Computed properties of CuAlSn (I4mm)

CuAlSn was built from CuInSn (Fmm2; itself made from In by substitution) by replacing In by Al.

We optimised the atoms and lattice with plane-wave PBEsol in GPAW, keeping the symmetry. For comparison we relaxed it with the machine-learned potential PET-OMat-S.

Computing times, on virtual CPUs of a shared server
Method | k-points | One run
PBEsol (GPAW) | 12×12×12 | 3.3 min on 2 CPUs
r2SCAN+D3(BJ) (GPAW) | 12×12×12 | 14 min on 2 CPUs
PET-OMat-S | n/a | under 1 s on 1 CPU
One run is the wall time to compute the 3-atom cell from scratch, at fixed geometry with those k-points, plus any analysis of its bands, orbitals and charges, which differs between methods.

A machine-learned potential finds that this structure, once disturbed, distorts and gains at least 64 meV per atom. The density of states is a broadened average over interpolated bands, and can be 20% or more from the value at the Fermi level itself. The Fermi velocity is from interpolated bands, which at times puts it 10 to 20% too low.

Property | PBEsol | PET-OMat-S
Formation energy (eV/atom) | 0.060 | 0.081
Volume per atom (Å³) | 17.64 | 18.45
Density of states at E_F (states/eV per atom) | 0.37 | n/a
Mean Fermi velocity (10⁵ m/s) | 11.6 | n/a

It has no band gap in PBEsol.

At 0 K, PET-OMat-S finds a vibration that is very soft or unstable. In PBEsol it is unstable against its elements.

{"space_group": "I4mm (No. 107)", "abc_angstrom": [3.013, 3.013, 11.663], "angles": [90, 90, 90], "sites": [["Cu", "2a", 0, 0, 0.3175], ["Al", "2a", 0, 0, 0.6947], ["Sn", "2a", 0, 0, 0.9878]]}